Sc3Mo4 (I4/mmm)

The starting structure is a calculated one from the Alexandria database (agm003258739).

How was it computed?
We optimised the atoms and lattice with plane-wave r2SCAN in our DFT code, keeping the symmetry. We then ran the hybrid HSE06 (our DFT code) on the result. For comparison we relaxed it with PBEsol (our DFT code) and the machine-learned potential MACE-MPA-0.

Computing times, on virtual CPUs of a shared AMD EPYC server
Method | k-points | One run
r2SCAN (our DFT code) | 12×12×12 | 1.7 min on 1 CPU
r2SCAN (VASP) | 12×12×12 | not given
PBEsol (our DFT code) | 12×12×12 | 67 s on 1 CPU
r2SCAN (our DFT code, second run) | 12×12×12 | 69 s on 1 CPU
HSE06 (our DFT code) | 11×11×11 | 42 s on 16 CPUs
HISS (our DFT code) | 11×11×11 | 41 s on 16 CPUs
MACE-MPA-0 | n/a | under 1 s on 1 CPU
One run is the wall time to compute the 7-atom cell from scratch, at fixed geometry with those k-points, plus any analysis of its bands, orbitals and charges, which differs between methods.

HSE06 tends to make a metal's bands too wide and its moments too large, so a GGA is often nearer to measurement. The density of states is a broadened average over interpolated bands, and can be 20% or more from the value at the Fermi level itself.

Where are the atoms?
data_Sc3Mo4
_symmetry_space_group_name_H-M 'I4/mmm'
_symmetry_Int_Tables_number 139
_cell_length_a 3.208
_cell_length_b 3.208
_cell_length_c 25.421
_cell_angle_alpha 90
_cell_angle_beta 90
_cell_angle_gamma 90
loop_
_atom_site_label
_atom_site_fract_x
_atom_site_fract_y
_atom_site_fract_z
Sc1 0 0 0
Sc2 0 0 0.302
Mo1 0 0 0.1278
Mo2 0 0 0.4254

What does the calculation predict?
Property | r2SCAN | HSE06 | PBEsol | MACE-MPA-0
Formation energy (eV/atom) | 0.017 | n/a | 0.011 | 0.000
Volume per atom (Å³) | 18.69 | n/a | 18.10 | 18.50
Bulk modulus (GPa) | n/a | n/a | 115 | 112
Density of states at E_F (states/eV per atom) | 0.91 | 0.61 | 0.98 | n/a
Shear modulus (GPa) | n/a | n/a | 60 | 54
Debye temperature from elasticity (K) | n/a | n/a | 375 | 359
Highest phonon at Γ (cm⁻¹) | n/a | n/a | 276 | 225

It has no band gap in r2SCAN, and the states at the Fermi level are mainly Mo d and Sc d. It has none in HSE06 or HISS either.

What is known of its stability?
At 0 K, PBEsol finds no imaginary vibration at the zone centre.